Relaxed structures: InGaAl2Se6

In InGaAl2Se6, a fraction x of the Se atoms was replaced by S. Every composition used one cell of 10 atoms with 6 of these sites, and the atoms and the lattice relaxed.

InGaAl2S6 (Pm), relaxed in PBEsol (GPAW):
{"group": "Pm", "cell": {"a": 5.817, "b": 3.668, "c": 10.696, "beta": 90.26}, "sites": [["Al", "1a", 0.9356, 0, 0.163], ["Al", "1b", 0.4367, 0.5, 0.3261], ["Ga", "1a", 0.0377, 0, 0.8271], ["In", "1b", 0.5485, 0.5, 0.6791], ["S", "1a", 0.1934, 0, 0.3325], ["S", "1a", 0.1971, 0, 0.0162], ["S", "1a", 0.6398, 0, 0.8284], ["S", "1b", 0.1191, 0.5, 0.6973], ["S", "1b", 0.6922, 0.5, 0.1572], ["S", "1b", 0.6999, 0.5, 0.4732]]}
